Relaxed structures: Mn3Si

In Mn3Si, every Si atom was replaced by Ga or Ge. Each began in the structure of Mn3Si, and the atoms and the lattice relaxed within its symmetry.

Mn3Ga (Fm-3m), spin-polarized, not the ground state, relaxed in PBEsol (GPAW):
{"group": "Fm-3m", "cell": {"a": 5.669}, "sites": [["Ga", "4a", 0, 0, 0], ["Mn", "4b", 0, 0, 0.5], ["Mn", "8c", 0.25, 0.25, 0.25]]}

Mn3Ga (Fm-3m), held on the lattice of Mn3Si, spin-polarized, relaxed in PBEsol (GPAW):
{"group": "Fm-3m", "cell": {"a": 5.582}, "sites": [["Ga", "4a", 0, 0, 0], ["Mn", "4b", 0, 0, 0.5], ["Mn", "8c", 0.25, 0.25, 0.25]]}
